Computed properties of SrCa2F6 (Immm)

The starting structure is that of CaF2 (Fm-3m), with 1/3 of the Ca replaced by Sr in one ordered arrangement.

Method
Quantum ESPRESSO relaxed the cell in PBE, with GBRV 1.5 ultrasoft PBE pseudopotentials, cutoffs of 45 Ry for the orbitals and 360 Ry for the density, and Gaussian smearing of 0.02 eV. That geometry also served for the hybrid HSE06@PBE (GPAW). A copy was also relaxed with the machine-learned potential PET-MAD-S 1.6+D3(BJ).

Computing times, on virtual CPUs of a shared server
Method | k-points | One run
PBE (Quantum ESPRESSO) | 7×7×7 | 81 s on 6 CPUs
HSE06@PBE (GPAW) | 4×4×4 | not given
PET-MAD-S 1.6+D3(BJ) | n/a | under 1 s on 1 CPU
One run is the wall time to compute the 9-atom cell from scratch, at fixed geometry with those k-points, plus any analysis of its bands, orbitals and charges, which differs between methods.

Properties
Property | Method and value
Band gap (eV) | PBE gives 6.97, HSE06@PBE gives 9.04
Formation energy (eV/atom) | PBE gives −3.922, PET-MAD-S 1.6+D3(BJ) gives −4.296
Volume per atom (Å³) | PBE gives 14.85, PET-MAD-S 1.6+D3(BJ) gives 14.24
Bulk modulus (GPa) | PET-MAD-S 1.6+D3(BJ) gives 83
Harmonic-mean electron mass (m_e) | PBE gives 0.539

In PBE the gap is indirect; the valence edge is mainly F p; the conduction edge is mainly Ca s and F s.

Stability
At 0 K, PET-MAD-S 1.6+D3(BJ) finds no imaginary vibration in a supercell of 72 atoms.

Structure
The crystal is orthorhombic, Immm (No. 71), with a = 3.986 Å, b = 5.637 Å, c = 11.902 Å. Its sites are F 8l (0, 0.257, 0.3282), 4g (0, 0.237, 0); Ca 4i (0, 0, 0.1684); Sr 2c (0, 0, 1/2). Sr has 8 F at 2.48 to 2.50 Å; Ca has 8 F at 2.39 to 2.42 Å.